Relaxed structures: Cd4Zn2S3Se3

Biaxial strain was applied to Cd4Zn2S3Se3 in the (0001) plane. Positive strain is tensile. Indices refer to the conventional cell of the ordered crystal (P3m1). The atoms and the rest of the lattice relaxed, so that the only stress is the imposed one.

Cd4Zn2S3Se3 (P3m1), -0.75% biaxial strain in the (0001) plane, relaxed in PBE (VASP):
{"group": "P3m1", "cell": {"a": 4.136, "c": 20.745}, "sites": [["Cd", "1a", 0, 0, 0.1619], ["Cd", "1a", 0, 0, 0.8346], ["Cd", "1c", "2/3", "1/3", 0.3431], ["Cd", "1c", "2/3", "1/3", 0.6673], ["S", "1a", 0, 0, 0.6239], ["S", "1a", 0, 0, 0.9584], ["S", "1c", "2/3", "1/3", 0.7906], ["Se", "1a", 0, 0, 0.2901], ["Se", "1c", "2/3", "1/3", 0.1095], ["Se", "1c", "2/3", "1/3", 0.4718], ["Zn", "1a", 0, 0, 0.5104], ["Zn", "1c", "2/3", "1/3", 0.99]]}

Cd4Zn2S3Se3 (P3m1), +0.75% biaxial strain in the (0001) plane, relaxed in PBE (VASP):
{"group": "P3m1", "cell": {"a": 4.199, "c": 20.518}, "sites": [["Cd", "1a", 0, 0, 0.161], ["Cd", "1a", 0, 0, 0.8335], ["Cd", "1c", "2/3", "1/3", 0.342], ["Cd", "1c", "2/3", "1/3", 0.6664], ["S", "1a", 0, 0, 0.6249], ["S", "1a", 0, 0, 0.9589], ["S", "1c", "2/3", "1/3", 0.7914], ["Se", "1a", 0, 0, 0.291], ["Se", "1c", "2/3", "1/3", 0.1106], ["Se", "1c", "2/3", "1/3", 0.4725], ["Zn", "1a", 0, 0, 0.51], ["Zn", "1c", "2/3", "1/3", 0.9896]]}

Cd4Zn2S3Se3 (P3m1), +1.5% biaxial strain in the (0001) plane, relaxed in PBE (VASP):
{"group": "P3m1", "cell": {"a": 4.23, "c": 20.406}, "sites": [["Cd", "1a", 0, 0, 0.1604], ["Cd", "1a", 0, 0, 0.833], ["Cd", "1c", "2/3", "1/3", 0.3414], ["Cd", "1c", "2/3", "1/3", 0.666], ["S", "1a", 0, 0, 0.6254], ["S", "1a", 0, 0, 0.9592], ["S", "1c", "2/3", "1/3", 0.7918], ["Se", "1a", 0, 0, 0.2914], ["Se", "1c", "2/3", "1/3", 0.1111], ["Se", "1c", "2/3", "1/3", 0.4728], ["Zn", "1a", 0, 0, 0.5098], ["Zn", "1c", "2/3", "1/3", 0.9894]]}

Cd4Zn2S3Se3 (P3m1), +1.5% biaxial strain in the (0001) plane, other dimensions held, relaxed in PBE (VASP):
{"group": "P3m1", "cell": {"a": 4.23, "c": 20.632}, "sites": [["Cd", "1a", 0, 0, 0.1608], ["Cd", "1a", 0, 0, 0.8333], ["Cd", "1c", "2/3", "1/3", 0.3418], ["Cd", "1c", "2/3", "1/3", 0.6663], ["S", "1a", 0, 0, 0.625], ["S", "1a", 0, 0, 0.9587], ["S", "1c", "2/3", "1/3", 0.7914], ["Se", "1a", 0, 0, 0.2911], ["Se", "1c", "2/3", "1/3", 0.1108], ["Se", "1c", "2/3", "1/3", 0.4724], ["Zn", "1a", 0, 0, 0.5102], ["Zn", "1c", "2/3", "1/3", 0.9898]]}
